Computed properties of Nb10SnPb (C2/m)

Nb10SnPb was modelled from Nb5Sn (Cmmm) by replacing 50% of the Sn by Pb in an ordered pattern.

Our DFT code relaxed the cell in r2SCAN, with our DFT code's soft PAW datasets, plane waves to 500 eV, Gaussian smearing of 0.1 eV. A copy was also relaxed with the hybrid HSE06 (our DFT code), PBEsol (our DFT code) and the machine-learned potential PET-OMat-S.

Computing times, on virtual CPUs of a shared AMD EPYC server
Method | k-points | One run
r2SCAN (our DFT code) | 6×6×5 | 1.8 min on 1 CPU
PBEsol (our DFT code) | 6×6×5 | 74 s on 1 CPU
mTASK (VASP) | 6×6×5 | not given
r2SCAN+rVV10+SOC (our DFT code) | 6×6×5 | 3.4 min on 16 CPUs
HSE06 (our DFT code) | 6×6×5 | 2.4 min on 8 CPUs
PET-OMat-S | n/a | under 1 s on 1 CPU
One run is the wall time to compute the 12-atom cell from scratch, at fixed geometry with those k-points, plus any analysis of its bands, orbitals and charges, which differs between methods.

HSE06 tends to make a metal's bands too wide and its moments too large, so a GGA is often nearer to measurement. The density of states is a broadened average over interpolated bands, and can be 20% or more from the value at the Fermi level itself. The k-mesh alone can make changes of about 3% in the density of states, so its trend here is hardly resolved.

data_Nb10SnPb
_symmetry_space_group_name_H-M 'C2/m'
_symmetry_Int_Tables_number 12
_cell_length_a 9.301
_cell_length_b 6.979
_cell_length_c 7.291
_cell_angle_alpha 90
_cell_angle_beta 108.6
_cell_angle_gamma 90
loop_
_atom_site_label
_atom_site_fract_x
_atom_site_fract_y
_atom_site_fract_z
Nb1 0.25 0.25 0
Nb2 0.0881 0.2526 0.3524
Nb3 0.1697 0 0.6763
Nb4 0.3315 0 0.3234
Pb1 0 0 0
Sn1 0 0.5 0

At 0 K, r2SCAN finds no imaginary vibration at the zone centre.

Formation energy (eV/atom): r2SCAN gives −0.053, HSE06 gives −0.087, PBEsol gives −0.033, PET-OMat-S gives −0.005
Volume per atom (Å³): r2SCAN gives 18.69, HSE06 gives 18.48, PBEsol gives 18.19, PET-OMat-S gives 18.96
Bulk modulus (GPa): PBEsol gives 173, PET-OMat-S gives 156
Density of states within 0.4 eV of E_F (states/eV per atom): r2SCAN gives 0.78, HSE06 gives 0.62, PBEsol gives 0.83
Shear modulus (GPa): PBEsol gives 55, PET-OMat-S gives 56
Debye temperature from elasticity (K): PBEsol gives 305, PET-OMat-S gives 309

It has no band gap in r2SCAN, and the states at the Fermi level are mainly Nb d. It has none in HSE06 either.